Relaxed structures: CdZn2Se3

Films of CdZn2Se3 with (010) faces were cut to different thicknesses. Each has the bulk's composition, and bare surfaces. Indices refer to the conventional cell of the ordered crystal (Imm2). On the cubic axes of the simpler crystal in which Zn and Cd aren't told apart, (010) is of the type {110}. The in-plane lattice was held at the bulk's, and all atoms relaxed.

CdZn2Se3 (Imm2), relaxed in PBE (VASP):
{"group": "Imm2", "cell": {"a": 4.147, "b": 12.485, "c": 5.911}, "sites": [["Cd", "2b", 0, 0.5, 0.9974], ["Se", "2a", 0, 0, 0.7801], ["Se", "4d", 0, 0.3245, 0.7362], ["Zn", "4d", 0, 0.1694, 0]]}

The (010) surface of CdZn2Se3 (Imm2), 6.2 Å film, relaxed in PBE (VASP):
6
Lattice="4.1474 0 0 0 5.9109 0 0 0 17.3816" pbc="T T F"
Se 0 1.599 6.361
Zn 2.074 2.696 6.994
Cd 0 0.254 8.691
Se 2.074 4.455 8.691
Zn 2.074 2.696 10.387
Se 0 1.599 11.021

The (010) surface of CdZn2Se3 (Imm2), 12.5 Å film, relaxed in PBE (VASP):
12
Lattice="4.1474 0 0 0 5.9109 0 0 0 23.624" pbc="T T F"
Se 0 1.565 6.323
Zn 2.074 2.612 7.049
Cd 0 0.116 8.552
Se 2.074 4.354 8.741
Se 0 1.62 10.826
Zn 2.074 3.032 10.866
Zn 0 0.076 12.757
Se 2.074 4.575 12.798
Se 0 1.399 14.883
Cd 2.074 3.071 15.072
Zn 0 5.567 16.575
Se 2.074 4.521 17.301

The (010) surface of CdZn2Se3 (Imm2), 18.7 Å film, relaxed in PBE (VASP):
18
Lattice="4.1474 0 0 0 5.9109 0 0 0 29.8664" pbc="T T F"
Se 0 1.532 6.323
Zn 2.074 2.588 7.033
Cd 0 0.097 8.565
Se 2.074 4.331 8.722
Se 0 1.593 10.843
Zn 2.074 3.002 10.834
Zn 0 0.058 12.8
Se 2.074 4.568 12.751
Se 0 1.345 14.933
Cd 2.074 3.015 14.933
Zn 0 0.058 17.067
Se 2.074 4.568 17.115
Se 0 1.593 19.024
Zn 2.074 3.002 19.032
Se 2.074 4.331 21.145
Cd 0 0.097 21.301
Zn 2.074 2.588 22.834
Se 0 1.532 23.544
